Relaxed structures: ZrMo2O8

In ZrMo2O8, every O atom was replaced by S or Se. Each began in the structure of ZrMo2O8, and the atoms and the lattice relaxed within its symmetry.

ZrMo2S8 (C2/m), unstable to distortion according to a learned potential, relaxed in rev-vdW-DF2 (VASP):
{"group": "C2/m", "cell": {"a": 10.759, "b": 7.485, "c": 6.112, "beta": 94.91}, "sites": [["Mo", "4i", 0.1413, 0.5, 0.6582], ["S", "4i", 0.0996, 0.5, 0.3014], ["S", "4i", 0.1494, 0, 0.3428], ["S", "8j", 0.134, 0.239, 0.8436], ["Zr", "2a", 0, 0, 0]]}

ZrMo2Se8 (C2/m), unstable to distortion according to a learned potential, relaxed in rev-vdW-DF2 (VASP):
{"group": "C2/m", "cell": {"a": 11.04, "b": 7.701, "c": 6.694, "beta": 100.03}, "sites": [["Mo", "4i", 0.1099, 0.5, 0.6539], ["Se", "4i", 0.1055, 0.5, 0.2955], ["Se", "4i", 0.1546, 0, 0.3362], ["Se", "8j", 0.1417, 0.2447, 0.8691], ["Zr", "2a", 0, 0, 0]]}
